Relaxed structures: TiO2

In TiO2, every Ti atom was replaced by C, Ge or Sn. Each began in the structure of TiO2, and the atoms and the lattice relaxed within its symmetry.

TiO2 (P6222), relaxed in r2SCAN+D3(BJ):
{"group": "P6_222", "cell": {"a": 5.695, "c": 6.266}, "sites": [["O", "6j", 0.2117, 0.4234, 0.5], ["Ti", "3c", 0, 0.5, "2/3"]]}

CO2 (P6222), unstable to distortion according to a learned potential, relaxed in r2SCAN+D3(BJ):
{"group": "P6_222", "cell": {"a": 4.24, "c": 4.62}, "sites": [["C", "3c", 0, 0.5, "2/3"], ["O", "6j", 0.1899, 0.3798, 0.5]]}

GeO2 (P6222), unstable to distortion according to a learned potential, relaxed in r2SCAN+D3(BJ):
{"group": "P6_222", "cell": {"a": 5.354, "c": 5.885}, "sites": [["Ge", "3c", 0, 0.5, "2/3"], ["O", "6j", 0.1987, 0.3973, 0.5]]}

SnO2 (P6222), unstable to distortion according to a learned potential, relaxed in r2SCAN+D3(BJ):
{"group": "P6_222", "cell": {"a": 5.966, "c": 6.586}, "sites": [["O", "6j", 0.1998, 0.3996, 0.5], ["Sn", "3c", 0, 0.5, "2/3"]]}

GeO2 (P6222), held on the lattice of TiO2, relaxed in r2SCAN:
{"group": "P6_222", "cell": {"a": 5.71, "c": 6.274}, "sites": [["Ge", "3c", 0, 0.5, "2/3"], ["O", "6j", 0.2158, 0.4316, 0.5]]}

GeO2 (P6222), held on the lattice of TiO2, relaxed in r2SCAN+D3(BJ):
{"group": "P6_222", "cell": {"a": 5.695, "c": 6.266}, "sites": [["Ge", "3c", 0, 0.5, "2/3"], ["O", "6j", 0.2153, 0.4306, 0.5]]}
